Relaxed structures: ScGa3B3

In ScGa3B3, every Ga atom was replaced by Ge, In or Pb. Each began in the structure of ScGa3B3, and the atoms and the lattice relaxed within its symmetry.

ScPb3B3 (R3m), held on the lattice of ScGa3B3, relaxed in PBEsol (Quantum ESPRESSO):
{"group": "R3m", "cell": {"a": 7.79, "c": 6.528}, "sites": [["B", "9b", 0.1325, 0.0662, 0.6706], ["Pb", "9b", 0.0956, 0.5478, 0.0018], ["Sc", "3a", 0, 0, 0.9828]]}
